Relaxed structures: Ge4Te3Se

In a sheet of Ge4Te3Se, every Ge atom was replaced by Cd, Sn or Pb. Each began in the structure of Ge4Te3Se, and the atoms and the in-plane lattice relaxed within its symmetry.

A sheet of Cd4Te3Se, unstable to distortion according to a learned potential, relaxed in PBE (GPAW):
8
Lattice="4.1021 4.102 0 -4.1021 4.102 0 0 0 16.3094" pbc="T T F"
Te 2.289 3.076 6.232
Se -1.813 3.076 6.666
Cd 0.238 1.026 7.046
Cd 0.238 5.127 7.046
Cd 2.289 3.076 9.208
Cd -1.813 3.076 9.364
Te 0.238 1.026 10.009
Te 0.238 5.127 10.009

A sheet of Sn4Te3Se, relaxed in PBE (GPAW):
8
Lattice="4.5827 4.4965 0 -4.5827 4.4965 0 0 0 16.2679" pbc="T T F"
Te 2.498 3.372 6.559
Sn 0.439 0.968 6.806
Se -2.206 3.372 6.805
Sn 0.439 5.776 6.806
Sn -1.965 3.372 9.52
Sn 2.582 3.372 9.476
Te 0.17 1.134 9.719
Te 0.17 5.611 9.719

A sheet of Pb4Te3Se, relaxed in PBE (GPAW):
8
Lattice="4.628 4.5948 0 -4.628 4.5948 0 0 0 16.5614" pbc="T T F"
Te 2.537 3.446 6.593
Pb 0.409 1 6.947
Se -2.175 3.446 6.877
Pb 0.409 5.892 6.947
Pb 2.561 3.446 9.626
Pb -2.024 3.446 9.695
Te 0.216 1.145 9.965
Te 0.216 5.747 9.965

A sheet of Sn4Te3Se, held on the lattice of Ge4Te3Se, relaxed in PBE (GPAW):
8
Lattice="4.359 4.183 0 -4.359 4.183 0 0 0 15.7473" pbc="T T F"
Te 2.433 3.137 6.014
Se -1.927 3.137 6.456
Sn 0.254 1.045 6.57
Sn 0.254 5.229 6.57
Sn 2.432 3.137 9.041
Sn -1.926 3.137 9.188
Te 0.253 1.046 9.575
Te 0.253 5.229 9.575
